Pt4Ag4Mg3Pb (Pmm2)

This crystal was built from PtCdPb (Imma; itself made from Au2Bi by substitution) by replacing Cd by Al, then replacing Al by Ag, then replacing 75% of the Pb by Mg in an ordered pattern.

We optimised the atoms and lattice with plane-wave LDA in VASP, keeping the symmetry. For comparison we relaxed it with the machine-learned potential MACE-MPA-0.

Computing times, on virtual CPUs of a shared server
Method | k-points | One run
LDA (VASP) | 6×5×4 | 2.9 min on 2 CPUs
LAK (VASP) | 6×5×4 | 7.7 min on 2 CPUs
MACE-MPA-0 | n/a | under 1 s on 1 CPU
One run is the wall time to compute the 12-atom cell from scratch, at fixed geometry with those k-points, plus any analysis of its bands, orbitals and charges, which differs between methods.

A machine-learned potential finds that this structure, once disturbed, distorts and gains at least 81 meV per atom. The density of states is a broadened average over interpolated bands, and can be 20% or more from the value at the Fermi level itself.

Method | Formation energy (eV/atom) | Volume per atom (Å³) | Density of states within 0.4 eV of E_F (states/eV per atom)
LDA | −0.238 | 17.70 | 0.37
MACE-MPA-0 | −0.243 | 19.05 | n/a

It has no band gap in LDA. The force field EAM has no result, as it relaxes the crystal to another structure.

At 0 K, MACE-MPA-0 finds it unstable, with imaginary vibration at the zone centre (down to 52i cm⁻¹).

The crystal is orthorhombic (Pmm2). Its primitive cell in extended XYZ format, in Å:
12
Lattice="0 5.4751 0 5.1947 0 0 0 0 -7.4686" pbc="T T T"
Ag 1.311 1.369 -5.56
Ag 3.877 4.106 -1.884
Ag 3.884 1.369 -5.56
Ag 1.318 4.106 -1.884
Pt 2.597 5.442 -7.41
Pt 0 2.769 -3.762
Pt 0 5.444 -3.762
Pt 2.597 2.771 -7.41
Mg 0 4.106 -6.399
Mg 2.597 1.369 -2.854
Mg 2.597 4.106 -4.77
Pb 0 1.369 -1.026